Relaxed structures: In3GaP4

In In3GaP4, one P atom in 24 (site 4 of 8) was replaced by Si, Se or Sb. All runs used one cell of 48 atoms, in which the atoms and the lattice relaxed.

Si substituting for P (site 4 of 8) in In3GaP4 (R3m), 1 in 24, relaxed in r2SCAN:
48
Lattice="-6.141 -3.5455 -0.0002 0.0002 -7.0914 -0.0001 2.0476 1.1822 26.9448" pbc="T T T"
P -4.094 -7.091 2.319
P -2.047 -3.546 2.319
P 0 0 2.314
In -4.096 -4.727 3.215
In 0 -4.73 3.215
In -2.046 -1.181 3.215
P -4.101 -4.724 5.76
P 0 -4.735 5.76
P -2.041 -1.178 5.76
In -2.056 -5.904 6.668
In -4.086 -2.359 6.668
In 0 -2.374 6.668
P -2.053 -5.906 9.21
P -4.088 -2.36 9.211
P 0 -2.371 9.211
In -4.094 -7.091 10.143
In -2.047 -3.546 10.143
In 0 0 10.13
P -4.094 -7.091 12.711
P -2.047 -3.545 12.711
Si 0 0 12.673
In -4.102 -4.723 13.658
In 0 -4.737 13.658
In -2.038 -1.177 13.658
P -4.081 -4.734 16.223
P 0.001 -4.713 16.223
P -2.058 -1.188 16.223
Ga -2.04 -5.912 16.929
Ga -4.099 -2.366 16.929
Ga 0.001 -2.357 16.929
P -2.042 -5.911 19.291
P -4.096 -2.365 19.29
P 0.001 -2.359 19.291
In -4.093 -7.091 20.181
In -2.046 -3.545 20.181
In 0.001 0.001 20.192
P -4.093 -7.091 22.731
P -2.046 -3.545 22.731
P 0.001 0.001 22.739
In -4.092 -4.728 23.636
In 0.001 -4.725 23.637
In -2.047 -1.182 23.637
P -4.093 -4.728 26.198
P 0 -4.727 26.198
P -2.046 -1.181 26.198
Ga -2.046 -5.909 26.906
Ga -4.094 -2.363 26.903
Ga 0.001 -2.363 26.906

Si substituting for P (site 4 of 8) in In3GaP4 (R3m), 1 in 24, relaxed in PBEsol:
48
Lattice="-6.1141 -3.53 -0.0002 0.0003 -7.0605 -0.0001 2.0387 1.177 26.8173" pbc="T T T"
P -4.076 -7.06 2.309
P -2.038 -3.53 2.31
P 0 0 2.304
In -4.078 -4.706 3.202
In 0 -4.709 3.202
In -2.036 -1.176 3.203
P -4.084 -4.703 5.735
P 0 -4.716 5.735
P -2.031 -1.172 5.735
In -2.048 -5.878 6.639
In 0 -2.365 6.639
In -4.067 -2.348 6.639
P -2.044 -5.88 9.169
P 0 -2.361 9.169
P -4.07 -2.35 9.169
In -4.076 -7.061 10.1
In -2.038 -3.53 10.1
In -0.001 0 10.079
Si 0 0 12.611
P -4.076 -7.06 12.653
P -2.038 -3.53 12.653
In -4.084 -4.703 13.593
In 0 -4.716 13.593
In -2.031 -1.172 13.593
P -4.063 -4.714 16.145
P 0.001 -4.692 16.145
P -2.05 -1.183 16.145
Ga -2.031 -5.887 16.842
Ga -4.082 -2.357 16.841
Ga 0.001 -2.346 16.842
P -2.033 -5.885 19.199
P -4.079 -2.355 19.199
P 0.001 -2.349 19.199
In -4.075 -7.06 20.085
In -2.037 -3.53 20.085
In 0.001 0.001 20.098
P -4.075 -7.06 22.623
P -2.037 -3.529 22.623
P 0.001 0.001 22.632
In -4.073 -4.708 23.525
In 0.001 -4.704 23.525
In -2.038 -1.177 23.525
P -4.075 -4.707 26.075
P 0.001 -4.706 26.075
P -2.037 -1.176 26.075
Ga -2.037 -5.883 26.773
Ga -4.075 -2.353 26.769
Ga 0.001 -2.353 26.773

Si substituting for P (site 4 of 8) in In3GaP4 (R3m), 1 in 24, relaxed in HSE06:
48
Lattice="-6.1398 -3.5448 0 0.0001 -7.0897 0 2.0467 1.1816 26.9469" pbc="T T T"
P -4.093 -7.09 2.326
P -2.047 -3.545 2.326
P 0 0 2.322
In -4.095 -4.726 3.218
In 0 -4.728 3.218
In -2.045 -1.181 3.218
P -4.1 -4.723 5.762
P 0 -4.734 5.762
P -2.04 -1.178 5.763
In -2.056 -5.903 6.664
In -4.084 -2.358 6.664
In 0 -2.374 6.664
P -2.054 -5.904 9.208
P -4.086 -2.359 9.208
P 0 -2.371 9.208
In -4.093 -7.09 10.133
In -2.047 -3.545 10.133
In 0 0 10.112
P -4.093 -7.09 12.705
P -2.047 -3.545 12.705
Si 0 0 12.658
In -4.099 -4.723 13.664
In 0 -4.733 13.664
In -2.041 -1.178 13.664
P -4.082 -4.733 16.222
P 0 -4.713 16.222
P -2.058 -1.188 16.222
Ga -2.041 -5.911 16.934
Ga -4.099 -2.366 16.934
Ga 0 -2.357 16.934
P -2.043 -5.91 19.301
P -4.096 -2.365 19.301
P 0 -2.36 19.301
In -4.093 -7.09 20.188
In -2.047 -3.545 20.188
In 0 0 20.199
P -4.093 -7.09 22.736
P -2.047 -3.545 22.736
P 0 0 22.743
In -4.092 -4.728 23.638
In 0 -4.725 23.638
In -2.048 -1.182 23.638
P -4.093 -4.727 26.196
P 0 -4.726 26.196
P -2.047 -1.182 26.196
Ga -2.046 -5.908 26.908
Ga -4.093 -2.363 26.905
Ga 0 -2.363 26.908

Se substituting for P (site 4 of 8) in In3GaP4 (R3m), 1 in 24, relaxed in r2SCAN:
48
Lattice="-6.1677 -3.5609 0.0015 0.0018 -7.1249 0.0008 2.051 1.1841 26.9124" pbc="T T T"
P -4.109 -7.123 2.313
P -2.054 -3.561 2.312
P 0.001 0.001 2.307
In 0.002 -4.751 3.183
In -4.112 -4.748 3.184
In -2.053 -1.186 3.183
P -2.048 -1.182 5.75
P 0.003 -4.755 5.75
P -4.115 -4.745 5.751
In -2.06 -5.932 6.627
In -4.102 -2.368 6.626
In 0.002 -2.383 6.626
P -2.075 -5.926 9.201
P -4.091 -2.362 9.2
P 0 -2.398 9.201
In 0.001 0 9.962
In -4.112 -7.124 10.112
In -2.056 -3.563 10.111
P -4.113 -7.127 12.681
P -2.059 -3.563 12.68
Se -0.002 -0.001 12.696
In -3.999 -4.818 13.714
In -0.003 -4.618 13.713
In -2.172 -1.254 13.714
P -0.003 -4.756 16.237
P -4.118 -4.75 16.238
P -2.057 -1.188 16.238
Ga -2.064 -5.937 16.923
Ga -4.113 -2.375 16.924
Ga -0.004 -2.383 16.923
P -2.059 -5.941 19.278
P -4.119 -2.378 19.278
P -0.005 -2.377 19.277
In -4.117 -7.128 20.17
In -2.062 -3.565 20.17
In -0.006 -0.004 20.172
P -4.116 -7.127 22.716
P -2.061 -3.565 22.715
P -0.005 -0.003 22.717
In -4.117 -4.753 23.615
In -0.005 -4.753 23.614
In -2.062 -1.191 23.614
P -4.116 -4.752 26.175
P -0.004 -4.753 26.175
P -2.061 -1.19 26.174
Ga -2.06 -5.94 26.854
Ga -4.117 -2.377 26.851
Ga -0.005 -2.378 26.853

Se substituting for P (site 4 of 8) in In3GaP4 (R3m), 1 in 24, relaxed in PBEsol:
48
Lattice="-6.1439 -3.5472 0.0005 0.0012 -7.0964 0.0003 2.0462 1.1814 26.7781" pbc="T T T"
P -4.094 -7.095 2.304
P -2.046 -3.547 2.304
P 0.002 0.001 2.299
In -4.096 -4.729 3.172
In 0.002 -4.732 3.171
In -2.045 -1.181 3.171
P -4.099 -4.726 5.724
P 0.003 -4.736 5.724
P -2.04 -1.178 5.723
In -2.053 -5.908 6.597
In -4.087 -2.359 6.597
In 0.002 -2.373 6.597
P -2.068 -5.901 9.156
P -4.072 -2.351 9.155
P 0.001 -2.39 9.156
In 0.001 0.001 9.903
In -4.095 -7.096 10.059
In -2.048 -3.548 10.058
P -4.095 -7.096 12.615
P -2.048 -3.548 12.615
Se 0.001 0 12.625
In -3.985 -4.795 13.636
In 0 -4.603 13.636
In -2.157 -1.245 13.636
P -4.101 -4.729 16.154
P -0.001 -4.737 16.154
P -2.046 -1.181 16.154
Ga -2.055 -5.912 16.832
Ga -4.094 -2.363 16.833
Ga -0.002 -2.373 16.832
P -2.049 -5.916 19.183
P -4.101 -2.367 19.183
P -0.003 -2.366 19.182
In -4.099 -7.098 20.071
In -2.052 -3.55 20.07
In -0.004 -0.002 20.074
P -4.097 -7.097 22.604
P -2.05 -3.549 22.603
P -0.002 -0.001 22.606
In -4.098 -4.732 23.498
In -0.002 -4.732 23.498
In -2.051 -1.184 23.498
P -4.098 -4.732 26.046
P -0.002 -4.732 26.046
P -2.05 -1.184 26.046
Ga -2.05 -5.915 26.716
Ga -4.099 -2.366 26.713
Ga -0.003 -2.367 26.716

Se substituting for P (site 4 of 8) in In3GaP4 (R3m), 1 in 24, relaxed in HSE06:
48
Lattice="-6.1708 -3.5627 0.0005 0.0013 -7.1278 0.0003 2.0552 1.1866 26.891" pbc="T T T"
P -4.113 -7.127 2.322
P -2.056 -3.563 2.322
P 0 0 2.318
In -4.115 -4.75 3.189
In 0.001 -4.753 3.189
In -2.056 -1.187 3.189
P 0.001 -4.758 5.754
P -4.118 -4.748 5.754
P -2.051 -1.184 5.754
In -2.063 -5.935 6.626
In -4.107 -2.371 6.626
In 0 -2.384 6.626
P -2.076 -5.928 9.198
P -4.094 -2.363 9.198
P 0.001 -2.399 9.198
In 0 0 9.949
In -4.113 -7.127 10.101
In -2.057 -3.564 10.101
P -4.114 -7.128 12.669
P -2.058 -3.564 12.668
Se -0.001 -0.001 12.682
In -4.002 -4.818 13.691
In -0.001 -4.622 13.691
In -2.172 -1.254 13.691
P 0 -4.756 16.213
P -4.117 -4.75 16.213
P -2.055 -1.186 16.213
Ga -2.063 -5.938 16.903
Ga -4.111 -2.374 16.903
Ga -0.002 -2.383 16.902
P -2.056 -5.941 19.265
P -4.116 -2.376 19.265
P -0.001 -2.376 19.265
In -4.115 -7.128 20.152
In -2.058 -3.564 20.151
In -0.002 -0.001 20.154
P -4.115 -7.128 22.697
P -2.058 -3.564 22.696
P -0.001 -0.001 22.698
In -4.115 -4.753 23.59
In -0.001 -4.752 23.589
In -2.059 -1.189 23.589
P -4.115 -4.752 26.148
P -0.001 -4.753 26.148
P -2.058 -1.188 26.148
Ga -2.058 -5.94 26.835
Ga -4.116 -2.376 26.833
Ga -0.001 -2.377 26.835

Sb substituting for P (site 4 of 8) in In3GaP4 (R3m), 1 in 24, relaxed in r2SCAN:
48
Lattice="-6.1723 -3.5636 -0.0001 0 -7.1272 -0.0001 2.0578 1.1881 26.9689" pbc="T T T"
P -4.115 -7.127 2.317
P -2.057 -3.563 2.317
P 0 0 2.308
In 0 -4.755 3.198
In -4.118 -4.75 3.198
In -2.054 -1.186 3.199
P 0 -4.767 5.747
P -4.128 -4.744 5.747
P -2.044 -1.18 5.748
In -2.076 -5.928 6.638
In -4.096 -2.365 6.638
In 0 -2.398 6.638
P -2.087 -5.922 9.189
P -4.085 -2.358 9.189
P 0 -2.41 9.189
In 0 0 9.953
In -4.115 -7.127 10.143
In -2.057 -3.563 10.143
P -4.115 -7.127 12.713
P -2.057 -3.564 12.713
Sb 0 0 12.709
In -3.974 -4.833 13.718
In 0 -4.589 13.718
In -2.198 -1.269 13.718
P -4.096 -4.762 16.273
P 0 -4.73 16.273
P -2.076 -1.198 16.273
Ga -2.056 -5.94 16.976
Ga -4.116 -2.376 16.976
Ga 0 -2.374 16.977
P -2.05 -5.943 19.336
P -4.122 -2.38 19.335
P 0 -2.367 19.336
In -4.115 -7.127 20.212
In -2.057 -3.563 20.212
In 0 0 20.235
P -4.115 -7.128 22.763
P -2.058 -3.563 22.763
P 0.001 0 22.78
In -4.112 -4.754 23.661
In 0 -4.748 23.661
In -2.059 -1.189 23.661
P -4.114 -4.752 26.223
P 0 -4.75 26.223
P -2.057 -1.188 26.223
Ga -2.057 -5.939 26.926
Ga -4.115 -2.376 26.92
Ga 0 -2.375 26.926

Sb substituting for P (site 4 of 8) in In3GaP4 (R3m), 1 in 24, relaxed in PBEsol:
48
Lattice="-6.1455 -3.5481 -0.0002 0 -7.0962 -0.0001 2.0492 1.1831 26.8446" pbc="T T T"
P -4.096 -7.096 2.307
P -2.048 -3.548 2.308
P 0 0 2.297
In -4.1 -4.729 3.184
In 0 -4.735 3.184
In -2.045 -1.181 3.186
P -4.111 -4.722 5.721
P 0 -4.747 5.721
P -2.034 -1.174 5.722
In -2.068 -5.902 6.608
In -4.077 -2.354 6.608
In 0 -2.389 6.608
P -2.079 -5.896 9.147
P 0 -2.401 9.147
P -4.066 -2.348 9.147
In 0 0 9.905
In -4.097 -7.096 10.097
In -2.048 -3.548 10.097
Sb 0 0 12.649
P -4.097 -7.096 12.653
P -2.048 -3.548 12.653
In -3.955 -4.813 13.657
In 0 -4.567 13.657
In -2.19 -1.264 13.657
P -4.079 -4.741 16.199
P 0 -4.71 16.2
P -2.066 -1.193 16.2
Ga -2.046 -5.915 16.892
Ga -4.099 -2.367 16.892
Ga 0 -2.363 16.892
P -2.04 -5.918 19.247
P -4.105 -2.37 19.247
P 0.001 -2.356 19.247
In -4.096 -7.096 20.119
In -2.048 -3.548 20.119
In 0.001 0 20.145
P -4.096 -7.096 22.658
P -2.048 -3.547 22.658
P 0.001 0.001 22.677
In -4.093 -4.733 23.553
In 0 -4.726 23.553
In -2.05 -1.184 23.553
P -4.095 -4.732 26.103
P 0 -4.729 26.103
P -2.048 -1.182 26.103
Ga -2.047 -5.913 26.796
Ga -4.096 -2.365 26.79
Ga 0.001 -2.365 26.797

Sb substituting for P (site 4 of 8) in In3GaP4 (R3m), 1 in 24, relaxed in HSE06:
48
Lattice="-6.1716 -3.5632 -0.0001 0 -7.1264 0 2.0574 1.1878 26.9542" pbc="T T T"
P -4.114 -7.127 2.324
P -2.057 -3.563 2.324
P 0 0 2.316
In 0 -4.754 3.201
In -4.117 -4.749 3.201
In -2.054 -1.186 3.202
P 0 -4.766 5.749
P -4.127 -4.743 5.749
P -2.044 -1.18 5.75
In -2.076 -5.928 6.636
In -4.096 -2.365 6.636
In 0 -2.397 6.636
P -2.086 -5.922 9.186
P -4.085 -2.359 9.186
P 0 -2.409 9.186
In 0 0 9.948
In -4.114 -7.126 10.134
In -2.057 -3.563 10.134
P -4.114 -7.126 12.704
P -2.057 -3.563 12.704
Sb 0 0 12.701
In -3.974 -4.832 13.704
In 0 -4.589 13.704
In -2.197 -1.268 13.704
P -4.096 -4.761 16.257
P 0 -4.73 16.257
P -2.075 -1.198 16.257
Ga -2.056 -5.939 16.963
Ga -4.116 -2.376 16.963
Ga 0 -2.374 16.963
P -2.05 -5.943 19.329
P -4.121 -2.379 19.329
P 0 -2.367 19.329
In -4.114 -7.126 20.202
In -2.057 -3.563 20.202
In 0 0 20.224
P -4.114 -7.127 22.752
P -2.057 -3.563 22.752
P 0.001 0 22.767
In -4.112 -4.753 23.645
In 0 -4.747 23.645
In -2.059 -1.189 23.645
P -4.113 -4.752 26.205
P 0 -4.75 26.205
P -2.057 -1.188 26.205
Ga -2.057 -5.939 26.912
Ga -4.114 -2.375 26.906
Ga 0 -2.375 26.912
